Relaxed structures from a DFT study of interstitial F in ZrO2 (P42/nmc)

They can include metastable forms and reference structures, such as a clean host or a free molecule. Learned potentials proposed many of the starting structures, and made any amorphous part.

A periodic cell (FO96Zr48, charge -1), relaxed in r2SCAN:
145
Lattice="0 -7.2017 10.4544 7.2017 -10.8025 0 7.2017 10.8025 0" pbc="T T T"
O 7.804 -9.85 0.238
O 4.807 0.86 0.23
O 8.087 -6.356 0.281
O 4.436 -6.235 0.293
O 8.182 -2.747 0.303
O 11.674 -2.726 0.295
O 4.528 -2.627 0.276
O 8.143 0.922 0.279
O 11.675 0.896 0.281
O 4.537 4.457 0.305
O 8.143 4.544 0.288
O 8.082 8.163 0.296
Zr 8.107 -4.55 1.311
Zr 11.709 -4.547 1.328
Zr 4.508 -4.436 1.31
Zr 8.087 -0.915 1.29
Zr 11.722 -0.911 1.301
Zr 0.936 -0.803 1.292
F 2.708 0.911 1.277
Zr 4.474 2.613 1.285
Zr 8.095 2.731 1.299
Zr 11.732 2.733 1.285
Zr 8.107 6.365 1.322
Zr 8.201 -8.137 1.356
Zr 4.411 -0.85 1.357
O 6.349 -8.092 2.303
O 2.716 -4.513 2.345
O 6.31 -4.488 2.34
O 6.265 -0.886 2.308
O 9.913 -0.87 2.337
O 13.546 -0.88 2.328
O 6.266 2.705 2.329
O 9.904 2.691 2.329
O 6.309 6.315 2.336
O 9.953 -7.836 2.41
O 9.895 -4.468 2.357
O 2.667 -1.145 2.41
O 8.125 -9.872 2.927
O 4.516 -6.331 2.888
O 8.094 -6.245 2.906
O 0.88 -2.802 2.934
O 4.521 -2.74 2.909
O 11.713 -2.667 2.895
O 8.098 -2.643 2.901
O 4.491 0.889 2.928
O 8.093 0.904 2.884
O 11.724 0.917 2.883
O 8.102 4.484 2.89
O 4.535 4.64 2.938
Zr 6.297 -9.896 3.925
Zr 2.711 -6.314 3.905
Zr 6.307 -6.291 3.915
Zr 9.921 -6.265 3.935
Zr 2.692 -2.713 3.942
Zr 6.306 -2.694 3.92
Zr 9.907 -2.673 3.911
Zr 13.505 -2.706 3.923
Zr 6.32 0.91 3.922
Zr 9.911 0.908 3.886
Zr 6.314 4.516 3.921
Zr 2.705 0.911 3.978
O 6.331 -11.698 4.949
O 6.324 -8.092 4.937
O 9.914 2.695 4.944
O 9.902 -8.096 4.976
O 2.708 -4.538 4.96
O 6.297 -4.491 4.955
O 13.518 -4.496 4.965
O 9.907 -4.449 4.976
O 2.707 -0.88 4.976
O 6.286 -0.89 4.952
O 9.911 -0.881 4.955
O 6.297 2.71 4.952
O 4.531 -9.898 5.49
O 8.117 -9.891 5.527
O 4.52 -6.305 5.501
O 8.126 -6.28 5.502
O 11.68 -6.291 5.518
O 0.939 -2.697 5.524
O 4.484 -2.697 5.517
O 8.092 -2.68 5.51
O 11.721 -2.685 5.507
O 4.495 0.912 5.527
O 8.087 0.908 5.495
O 8.101 4.496 5.505
Zr 8.111 -11.689 6.546
Zr 4.51 -8.101 6.524
Zr 8.124 -8.072 6.542
Zr 0.906 -4.505 6.53
Zr 4.516 -4.505 6.528
Zr 8.125 -4.481 6.54
Zr 11.693 -4.49 6.541
Zr 4.507 -0.895 6.548
Zr 8.105 -0.889 6.537
Zr 11.707 -0.895 6.53
Zr 8.088 2.704 6.53
Zr 11.689 -8.09 6.555
O 2.703 -8.089 7.546
O 6.315 -8.081 7.543
O 6.303 -11.695 7.56
O 9.911 -11.727 7.583
O 9.905 -8.14 7.588
O 2.711 -4.497 7.559
O 6.318 -4.513 7.562
O 13.502 -4.507 7.551
O 9.906 -4.444 7.582
O 6.308 -0.886 7.569
O 9.906 -0.858 7.564
O 6.296 2.736 7.564
O 8.098 -13.508 8.126
O 4.514 -9.879 8.111
O 8.113 -9.937 8.131
O 0.915 -6.288 8.123
O 4.502 -6.299 8.116
O 8.152 -6.298 8.092
O 11.661 -6.289 8.102
O 4.523 -2.701 8.126
O 8.109 -2.668 8.121
O 11.7 -2.659 8.117
O 4.504 0.889 8.132
O 8.093 0.926 8.117
Zr 6.293 -13.485 9.145
Zr 2.7 -9.884 9.122
Zr 6.318 -9.904 9.143
Zr 2.709 -6.291 9.117
Zr 6.344 -6.303 9.145
Zr 13.47 -6.282 9.149
Zr 2.711 -2.699 9.129
Zr 9.905 -9.914 9.187
Zr 9.907 -6.295 9.186
Zr 6.323 -2.688 9.163
Zr 9.909 -2.675 9.178
Zr 6.29 0.902 9.164
O 6.11 -15.251 10.121
O 2.677 -8.084 10.15
O 6.51 -8.138 10.118
O 9.922 -11.752 10.195
O 6.309 -11.693 10.194
O 9.901 -8.108 10.186
O 13.416 -8.116 10.158
O 2.736 -4.501 10.153
O 6.398 -4.472 10.159
O 9.915 -4.478 10.18
O 6.308 -0.892 10.195
O 9.898 -0.834 10.181

A periodic cell (FO96Zr48, charge +1), relaxed in r2SCAN:
145
Lattice="0 -7.2017 10.4544 7.2017 -10.8025 0 7.2017 10.8025 0" pbc="T T T"
O 8.082 -6.272 0.245
O 3.751 3.927 0.202
O 8.108 4.478 0.245
O 4.512 -6.305 0.263
O 4.505 -2.706 0.269
O 8.093 -2.7 0.259
O 11.727 -2.662 0.269
O 0.87 0.854 0.293
O 8.121 0.888 0.262
O 11.7 0.913 0.266
O 4.315 0.957 0.257
O 8.139 8.115 0.27
O 4.978 4.667 0.391
Zr 8.026 -8.112 1.315
Zr 4.489 -4.499 1.31
Zr 8.073 -4.507 1.292
Zr 0.875 -0.914 1.32
Zr 4.488 -0.904 1.286
Zr 8.103 -0.904 1.32
Zr 11.699 -0.855 1.31
Zr 8.13 2.692 1.275
Zr 11.682 2.709 1.306
Zr 8.073 6.298 1.293
Zr 11.642 -4.333 1.384
Zr 4.616 2.583 1.508
O 9.864 -8.227 2.26
O 2.699 -4.482 2.325
O 6.301 -4.508 2.347
O 2.7 -0.867 2.338
O 6.288 -0.893 2.334
O 9.908 -0.929 2.342
O 6.267 -8.102 2.361
O 9.873 -4.506 2.371
O 13.477 -0.923 2.362
O 6.415 2.675 2.44
O 9.893 2.706 2.351
O 6.27 6.321 2.354
O 8.05 -9.919 2.896
O 4.492 -6.292 2.877
O 8.095 -6.336 2.867
O 0.893 -2.701 2.872
O 4.497 -2.689 2.874
O 8.086 -2.691 2.881
O 11.679 -2.723 2.892
O 8.128 0.838 2.883
O 4.543 0.922 2.897
O 11.687 0.896 2.87
O 4.484 4.392 2.92
O 8.097 4.556 2.866
Zr 6.275 -9.902 3.929
Zr 2.688 -6.285 3.907
Zr 6.289 -6.294 3.921
Zr 9.883 -6.305 3.925
Zr 2.693 -2.693 3.91
Zr 6.29 -2.698 3.913
Zr 9.866 -2.697 3.943
Zr 13.508 -2.711 3.923
Zr 2.667 0.896 3.894
Zr 9.903 0.904 3.928
Zr 6.308 4.499 3.933
Zr 6.358 0.89 3.962
O 9.897 -8.109 4.929
O 2.7 -4.494 4.934
O 2.688 -0.896 4.95
O 6.295 -11.704 4.969
O 6.283 -8.097 4.961
O 6.31 -4.495 4.957
O 9.896 -4.513 4.963
O 13.495 -4.503 4.969
O 6.313 -0.912 4.966
O 9.898 -0.895 4.966
O 6.309 2.704 4.995
O 9.901 2.708 4.958
O 4.498 -9.898 5.488
O 8.091 -9.893 5.481
O 4.508 -6.287 5.489
O 8.097 -6.306 5.487
O 11.699 -6.307 5.511
O 0.881 -2.701 5.462
O 4.504 -2.694 5.504
O 8.123 -2.703 5.484
O 11.695 -2.703 5.499
O 4.511 0.893 5.498
O 8.099 0.904 5.485
O 8.101 4.505 5.473
Zr 8.049 -11.695 6.494
Zr 4.523 -8.094 6.514
Zr 8.103 -8.104 6.528
Zr 11.712 -8.111 6.531
Zr 0.891 -4.495 6.518
Zr 4.511 -4.492 6.526
Zr 8.123 -4.505 6.523
Zr 11.715 -4.512 6.537
Zr 4.521 -0.896 6.536
Zr 8.126 -0.902 6.526
Zr 11.704 -0.897 6.527
Zr 8.088 2.716 6.525
O 2.709 -4.405 7.518
O 9.867 -11.743 7.556
O 6.278 -11.649 7.57
O 2.71 -8.055 7.572
O 6.309 -8.1 7.563
O 9.903 -8.107 7.562
O 6.316 -4.466 7.578
O 9.917 -4.529 7.575
O 13.503 -4.539 7.581
O 6.334 -0.919 7.553
O 9.918 -0.889 7.581
O 6.302 2.684 7.583
O 8.008 -13.481 8.034
O 4.492 -9.87 8.106
O 8.106 -9.9 8.104
O 0.904 -6.327 8.08
O 4.506 -6.279 8.091
O 8.102 -6.295 8.098
O 11.712 -6.33 8.122
O 8.162 -2.708 8.073
O 11.71 -2.705 8.1
O 4.5 0.861 8.11
O 8.122 0.911 8.089
O 4.519 -2.639 8.166
Zr 2.612 -2.586 8.973
Zr 2.701 -9.957 9.146
Zr 6.291 -9.883 9.139
Zr 9.901 -9.879 9.143
Zr 2.713 -6.461 9.085
Zr 6.318 -6.275 9.132
Zr 9.913 -6.306 9.136
Zr 13.52 -6.307 9.149
Zr 6.378 -2.692 9.108
Zr 9.928 -2.716 9.145
Zr 6.327 0.912 9.137
Zr 6.279 -13.5 9.17
F 2.126 -4.564 9.877
O 6.444 -0.862 10.144
O 6.307 -15.305 10.2
O 6.291 -11.689 10.178
O 9.985 -11.687 10.183
O 2.71 -8.151 10.173
O 6.242 -8.059 10.183
O 9.906 -8.102 10.181
O 13.5 -8.106 10.19
O 6.303 -4.54 10.216
O 9.913 -4.507 10.19
O 9.915 -0.925 10.185

A periodic cell (FO96Zr48, charge +3), relaxed in r2SCAN:
145
Lattice="0 -7.2017 10.4544 7.2017 -10.8025 0 7.2017 10.8025 0" pbc="T T T"
O 8.19 0.946 0.211
O 4.272 -6.327 0.26
O 8.09 -6.303 0.268
O 11.778 -2.797 0.288
O 4.558 -2.65 0.287
O 8.059 -2.732 0.271
O 12.05 0.706 0.318
O 0.855 0.92 0.25
O 4.539 0.902 0.273
O 10.823 1.479 0.266
O 8.322 4.434 0.256
O 4.503 4.489 0.277
O 8.081 8.102 0.302
Zr 8.095 -8.104 1.288
Zr 4.482 -4.469 1.308
Zr 8.09 -4.512 1.349
Zr 0.86 -0.899 1.311
Zr 4.469 -0.884 1.348
Zr 8.062 -0.899 1.281
Zr 4.466 2.691 1.311
Zr 8.09 6.285 1.328
Zr 11.671 -4.57 1.377
Zr 11.68 -1.093 1.383
Zr 7.995 2.694 1.373
Zr 11.794 2.828 1.495
O 9.851 2.815 2.306
O 9.875 -8.089 2.378
O 2.696 -4.557 2.381
O 6.283 -4.496 2.379
O 2.681 -0.916 2.381
O 6.285 -0.894 2.37
O 9.884 -0.921 2.387
O 13.478 -0.932 2.393
O 6.247 2.697 2.404
O 6.267 6.311 2.387
O 6.382 -8.078 2.461
O 9.886 -4.474 2.452
O 8.071 -2.666 2.845
O 8.087 -9.943 2.877
O 4.526 -6.332 2.896
O 8.109 -6.27 2.862
O 0.894 -2.734 2.897
O 4.469 -2.71 2.88
O 11.675 -2.68 2.895
O 4.467 0.889 2.898
O 8.082 0.919 2.859
O 11.685 0.981 2.903
O 4.47 4.486 2.874
O 8.028 4.51 2.876
Zr 6.29 -9.918 3.947
Zr 9.877 -6.439 3.897
Zr 2.65 -6.318 3.89
Zr 6.337 -6.33 3.943
Zr 2.676 -2.703 3.933
Zr 6.273 -2.674 3.894
Zr 13.498 -2.689 3.939
Zr 9.841 -2.591 3.89
Zr 2.665 0.836 3.94
Zr 6.276 0.885 3.944
Zr 9.886 0.925 3.921
Zr 6.259 4.469 3.943
O 6.294 -11.706 4.994
O 6.288 -8.116 5.016
O 9.869 -8.145 4.984
O 2.685 -4.507 4.995
O 6.273 -4.492 5
O 9.901 -4.513 4.953
O 13.506 -4.52 5.017
O 2.686 -0.923 5.005
O 6.283 -0.907 4.982
O 9.897 -0.875 4.989
O 6.298 2.681 4.992
O 9.887 2.695 4.95
O 8.053 -6.308 5.432
O 8.078 -2.7 5.418
O 4.498 -9.915 5.511
O 8.074 -9.925 5.5
O 4.486 -6.307 5.502
O 11.713 -6.327 5.474
O 0.873 -2.713 5.509
O 4.494 -2.708 5.504
O 11.738 -2.709 5.472
O 4.498 0.892 5.514
O 8.081 0.888 5.492
O 8.11 4.489 5.479
O 9.879 -4.513 6.425
Zr 4.496 -8.113 6.55
Zr 8.029 -8.121 6.508
Zr 11.709 -8.125 6.534
Zr 0.972 -4.522 6.515
Zr 4.411 -4.516 6.508
Zr 7.788 -4.49 6.478
Zr 11.976 -4.512 6.514
Zr 8.061 -0.917 6.522
Zr 11.705 -0.91 6.516
Zr 8.088 2.687 6.542
Zr 8.07 -11.717 6.575
Zr 4.485 -0.912 6.564
O 6.255 -11.742 7.604
O 9.888 -11.682 7.617
O 2.696 -8.14 7.579
O 6.283 -8.128 7.61
O 9.866 -8.114 7.585
O 2.698 -4.476 7.627
O 6.294 -0.89 7.592
O 9.888 -0.928 7.609
O 6.273 2.784 7.588
O 6.164 -4.492 7.651
O 13.63 -4.539 7.662
O 8.04 -6.26 7.992
O 8.075 -2.73 8.016
O 8.094 -13.462 8.131
O 4.486 -9.917 8.131
O 8.077 -9.931 8.117
O 0.954 -6.343 8.091
O 4.479 -6.342 8.122
O 11.633 -6.169 8.123
O 11.655 -2.857 8.078
O 4.479 -2.635 8.135
O 4.5 0.918 8.14
O 8.084 0.918 8.107
Zr 9.792 -6.559 9.032
Zr 9.88 -9.997 9.143
Zr 2.683 -9.8 9.14
Zr 13.549 -6.31 9.127
F 9.605 -4.48 9.051
Zr 6.285 -2.709 9.134
Zr 9.884 -2.436 9.123
Zr 6.285 -13.523 9.16
Zr 6.277 -9.912 9.182
Zr 2.702 -6.294 9.16
Zr 6.271 -6.291 9.17
Zr 2.68 -2.696 9.176
Zr 6.315 0.859 9.194
O 6.21 -11.754 10.218
O 9.945 -8.204 10.238
O 2.693 -8.066 10.234
O 6.387 -8.072 10.202
O 13.57 -8.134 10.188
O 2.706 -4.509 10.226
O 6.329 -4.483 10.24
O 6.415 -0.974 10.215
O 9.908 -0.756 10.24
O 6.239 -15.267 10.261
O 9.89 -11.723 10.265

A periodic cell (FO96Zr48, atomic moments summing to 0.9 μB), relaxed in r2SCAN:
145
Lattice="0 -7.2017 10.4544 7.2017 -10.8025 0 7.2017 10.8025 0" pbc="T T T"
O 4.415 0.906 0.243
O 4.491 -6.296 0.268
O 8.047 -6.258 0.263
O 4.49 -2.68 0.252
O 8.14 -2.745 0.263
O 11.751 -2.727 0.262
O 0.817 0.844 0.323
O 8.205 0.846 0.275
O 11.678 0.877 0.278
O 8.182 4.477 0.261
O 8.168 8.119 0.261
O 5.069 4.572 0.484
Zr 8.003 -8.108 1.287
Zr 4.485 -4.487 1.29
Zr 8.075 -4.517 1.32
Zr 0.884 -0.924 1.317
Zr 4.504 -0.885 1.278
Zr 8.119 -0.933 1.315
Zr 11.71 -0.908 1.289
Zr 8.134 2.672 1.268
Zr 11.68 2.693 1.286
Zr 8.088 6.29 1.274
Zr 11.678 -4.442 1.351
Zr 4.587 2.674 1.406
O 9.863 -8.171 2.173
O 2.699 -4.477 2.31
O 6.295 -4.505 2.341
O 9.921 -0.962 2.333
O 2.711 -0.868 2.324
O 6.297 -0.908 2.324
O 6.301 6.316 2.346
O 6.263 -8.107 2.353
O 9.885 -4.535 2.36
O 13.483 -0.937 2.354
O 6.409 2.67 2.4
O 9.898 2.693 2.357
O 8.069 -9.909 2.904
O 4.489 -6.291 2.868
O 8.083 -6.336 2.879
O 11.691 -2.76 2.887
O 0.901 -2.691 2.867
O 4.499 -2.7 2.859
O 8.094 -2.705 2.888
O 8.13 0.821 2.878
O 4.532 0.937 2.875
O 11.695 0.879 2.873
O 4.482 4.408 2.942
O 8.106 4.544 2.862
Zr 6.285 -9.906 3.923
Zr 2.693 -6.299 3.898
Zr 6.276 -6.295 3.918
Zr 9.872 -6.287 3.931
Zr 2.701 -2.7 3.897
Zr 6.281 -2.691 3.904
Zr 9.889 -2.694 3.932
Zr 13.509 -2.716 3.903
Zr 2.694 0.887 3.877
Zr 6.338 0.905 3.929
Zr 9.91 0.91 3.917
Zr 6.32 4.493 3.918
O 6.276 -8.096 4.949
O 9.877 -8.108 4.895
O 2.703 -4.5 4.91
O 2.679 -0.892 4.929
O 6.296 -0.906 4.942
O 6.302 -11.716 4.956
O 6.306 -4.489 4.952
O 9.889 -4.503 4.967
O 13.498 -4.51 4.964
O 9.914 -0.894 4.953
O 6.317 2.708 4.976
O 9.908 2.704 4.96
O 4.502 -9.904 5.485
O 8.074 -9.89 5.493
O 4.514 -6.286 5.476
O 8.094 -6.295 5.497
O 11.685 -6.303 5.525
O 0.893 -2.71 5.452
O 4.495 -2.693 5.466
O 8.12 -2.693 5.494
O 11.697 -2.709 5.498
O 4.501 0.908 5.478
O 8.103 0.902 5.476
O 8.103 4.509 5.466
Zr 8.044 -11.701 6.494
Zr 4.523 -8.098 6.507
Zr 8.11 -8.101 6.519
Zr 11.7 -8.111 6.519
Zr 0.877 -4.496 6.492
Zr 4.522 -4.487 6.494
Zr 8.111 -4.488 6.541
Zr 11.708 -4.51 6.548
Zr 4.522 -0.898 6.527
Zr 8.118 -0.892 6.52
Zr 11.683 -0.903 6.518
Zr 8.088 2.715 6.536
O 9.861 -11.729 7.537
O 9.902 -8.102 7.547
O 2.712 -4.432 7.484
O 6.34 -0.836 7.524
O 6.256 -11.616 7.557
O 6.311 -8.107 7.554
O 2.727 -7.995 7.562
O 6.292 -4.466 7.571
O 9.909 -4.515 7.574
O 13.516 -4.542 7.582
O 9.906 -0.893 7.574
O 6.275 2.659 7.561
O 7.988 -13.431 8.011
O 8.109 -9.906 8.114
O 4.476 -9.841 8.094
O 0.883 -6.404 8.061
O 4.521 -6.276 8.074
O 8.102 -6.296 8.105
O 11.714 -6.317 8.131
O 8.117 -2.707 8.1
O 11.708 -2.709 8.1
O 4.531 -2.556 8.082
O 4.483 0.853 8.101
O 8.142 0.964 8.081
Zr 2.607 -2.637 8.955
Zr 6.284 -9.899 9.114
Zr 9.904 -9.945 9.147
Zr 2.722 -6.381 9.057
Zr 6.315 -6.309 9.128
Zr 9.911 -6.333 9.15
Zr 9.893 -2.713 9.148
Zr 6.318 0.9 9.107
Zr 6.262 -13.506 9.169
Zr 2.697 -9.916 9.158
Zr 13.519 -6.316 9.151
Zr 6.308 -2.729 9.157
F 1.629 -4.567 9.621
O 3.689 -3.922 10.126
O 6.492 -0.865 10.105
O 6.218 -15.309 10.201
O 10.032 -11.78 10.184
O 6.258 -11.687 10.166
O 9.944 -8.156 10.161
O 2.695 -8.089 10.15
O 6.307 -8.092 10.178
O 13.483 -8.124 10.176
O 6.45 -4.577 10.186
O 9.941 -4.518 10.178
O 9.932 -0.903 10.166

A periodic cell (FO96Zr48, charge +2, atomic moments summing to 0.9 μB), relaxed in r2SCAN:
145
Lattice="0 -7.2017 10.4544 7.2017 -10.8025 0 7.2017 10.8025 0" pbc="T T T"
O 8.14 -6.262 0.221
O 11.713 -2.564 0.24
O 11.703 0.942 0.249
O 3.796 3.878 0.182
O 8.05 4.488 0.24
O 4.505 -6.31 0.25
O 4.503 -2.733 0.262
O 8.134 -2.718 0.259
O 0.901 0.852 0.286
O 4.321 0.884 0.266
O 8.078 0.899 0.263
O 8.05 8.057 0.254
O 4.871 4.561 0.68
Zr 8.032 -8.112 1.294
Zr 4.498 -4.515 1.318
Zr 8.096 -4.512 1.307
Zr 4.497 -0.964 1.306
Zr 0.878 -0.934 1.298
Zr 8.113 -0.905 1.315
Zr 11.71 -0.794 1.321
Zr 8.136 2.69 1.28
Zr 11.688 2.72 1.317
Zr 8.077 6.28 1.322
Zr 11.683 -4.21 1.35
Zr 4.643 2.464 1.534
O 9.892 -8.186 2.214
O 2.696 -4.493 2.325
O 6.311 -4.516 2.348
O 2.697 -0.891 2.342
O 6.297 -0.919 2.342
O 9.92 -0.93 2.34
O 6.276 -8.103 2.355
O 9.918 -4.537 2.355
O 13.494 -0.9 2.362
O 9.895 2.699 2.355
O 6.266 6.299 2.368
O 6.436 2.62 2.459
O 8.079 -9.894 2.88
O 4.497 -6.298 2.869
O 8.098 -6.341 2.853
O 0.894 -2.712 2.861
O 4.501 -2.707 2.88
O 8.104 -2.713 2.88
O 11.695 -2.704 2.878
O 8.147 0.808 2.888
O 4.543 0.88 2.924
O 11.699 0.903 2.866
O 8.107 4.537 2.863
O 4.517 4.311 2.989
Zr 6.299 -9.904 3.923
Zr 2.699 -6.305 3.917
Zr 6.299 -6.304 3.92
Zr 9.88 -6.319 3.917
Zr 2.69 -2.708 3.916
Zr 6.303 -2.713 3.919
Zr 9.877 -2.709 3.946
Zr 13.521 -2.716 3.93
Zr 2.666 0.861 3.915
Zr 9.915 0.893 3.932
Zr 6.383 0.869 3.979
Zr 6.343 4.482 3.958
O 9.904 -8.131 4.919
O 2.7 -4.51 4.929
O 6.304 -11.709 4.968
O 6.287 -8.102 4.962
O 6.319 -4.508 4.963
O 9.9 -4.527 4.957
O 13.505 -4.511 4.973
O 2.685 -0.909 4.957
O 6.329 -0.933 4.983
O 9.909 -0.905 4.967
O 6.319 2.684 5.012
O 9.907 2.694 4.966
O 0.884 -2.708 5.45
O 4.508 -9.909 5.483
O 8.092 -9.903 5.473
O 4.508 -6.295 5.488
O 8.111 -6.321 5.476
O 11.706 -6.318 5.516
O 4.506 -2.702 5.523
O 8.136 -2.717 5.484
O 11.703 -2.713 5.487
O 4.524 0.872 5.509
O 8.106 0.891 5.485
O 8.102 4.491 5.474
Zr 8.042 -11.706 6.492
Zr 4.519 -8.108 6.512
Zr 8.102 -8.116 6.527
Zr 11.712 -8.128 6.529
Zr 0.893 -4.503 6.513
Zr 4.507 -4.506 6.534
Zr 8.119 -4.525 6.517
Zr 11.718 -4.52 6.533
Zr 8.121 -0.915 6.523
Zr 11.7 -0.908 6.518
Zr 8.086 2.701 6.536
Zr 4.531 -0.904 6.561
O 2.703 -4.362 7.501
O 9.861 -11.754 7.553
O 6.27 -11.643 7.571
O 2.71 -8.067 7.581
O 6.304 -8.094 7.567
O 9.902 -8.113 7.56
O 6.314 -4.466 7.588
O 9.915 -4.52 7.574
O 13.505 -4.546 7.583
O 6.345 -0.921 7.577
O 9.917 -0.906 7.582
O 6.299 2.673 7.594
O 7.993 -13.467 8.016
O 4.487 -9.873 8.102
O 8.102 -9.901 8.099
O 0.909 -6.329 8.072
O 4.491 -6.269 8.105
O 8.093 -6.294 8.094
O 11.709 -6.327 8.117
O 8.147 -2.709 8.079
O 11.715 -2.712 8.094
O 4.493 0.852 8.108
O 8.117 0.902 8.088
O 4.524 -2.633 8.225
Zr 2.588 -2.568 8.963
Zr 2.697 -9.986 9.132
Zr 6.289 -9.901 9.133
Zr 9.894 -9.858 9.144
Zr 2.698 -6.501 9.101
Zr 6.311 -6.296 9.138
Zr 9.907 -6.293 9.124
Zr 13.523 -6.297 9.14
Zr 6.404 -2.717 9.113
Zr 9.939 -2.719 9.136
Zr 6.315 0.916 9.139
Zr 6.277 -13.498 9.165
F 2.168 -4.573 9.854
O 6.339 -15.295 10.202
O 6.304 -11.701 10.186
O 10.07 -11.684 10.178
O 2.664 -8.201 10.186
O 6.255 -8.089 10.187
O 9.87 -8.069 10.177
O 13.527 -8.087 10.188
O 6.248 -4.535 10.23
O 9.883 -4.498 10.195
O 6.226 -0.899 10.179
O 9.892 -0.94 10.193

A periodic cell (FO40Zr20, charge -1), relaxed in r2SCAN:
61
Lattice="3.6008 7.2017 -5.2272 3.6008 7.2017 5.2272 7.2017 -3.6008 -5.2272" pbc="T T T"
O 9.938 2.68 -8.128
O 8.133 4.479 -7.584
Zr 6.341 4.499 -6.559
Zr 9.905 4.463 -6.522
O 10.024 6.252 -5.567
O 6.328 2.727 -5.497
O 9.881 2.67 -5.497
O 6.306 6.302 -5.529
O 13.391 9.911 -5.515
O 8.079 0.861 -4.951
O 8.127 4.534 -4.954
O 8.38 8.075 -5.001
O 4.469 4.547 -4.917
O 11.723 8.068 -4.947
Zr 11.654 6.26 -3.956
Zr 11.703 9.9 -3.965
Zr 8.186 -0.948 -3.927
Zr 8.103 2.697 -3.89
Zr 4.464 2.752 -3.896
Zr 8.024 6.335 -3.925
Zr 4.543 6.378 -3.923
F 6.3 8.11 -3.942
Zr 8.06 9.815 -3.926
O 6.353 -0.866 -2.937
O 2.657 2.685 -2.903
O 6.271 2.681 -2.905
O 9.935 2.725 -2.905
O 9.858 6.267 -2.935
O 9.867 9.925 -2.901
O 6.283 6.04 -2.841
O 6.324 10.172 -2.846
O 11.677 8.127 -2.355
O 4.494 0.902 -2.338
O 8.117 1.019 -2.336
O 4.46 4.397 -2.291
O 8.092 4.395 -2.341
O 4.511 8.1 -2.318
O 8.097 8.106 -2.319
O 8.149 11.82 -2.286
Zr 2.706 0.897 -1.343
Zr 6.329 0.893 -1.325
Zr 2.67 4.502 -1.332
Zr 6.3 4.477 -1.297
Zr 9.882 4.503 -1.327
Zr 6.303 8.1 -1.271
Zr 9.906 8.137 -1.294
Zr 6.309 11.725 -1.296
O 2.704 2.698 -0.308
O 6.416 2.689 -0.288
O 6.305 6.309 -0.279
O 9.787 6.346 -0.34
O 6.302 9.892 -0.282
O 0.623 0.918 0.225
O 4.536 4.451 0.31
O 8.081 4.532 0.279
O 4.523 8.051 0.282
O 8.082 8.147 0.282
Zr 4.543 6.243 1.333
Zr 8.157 6.336 1.273
O 6.351 6.319 2.327
O 4.516 8.104 2.89
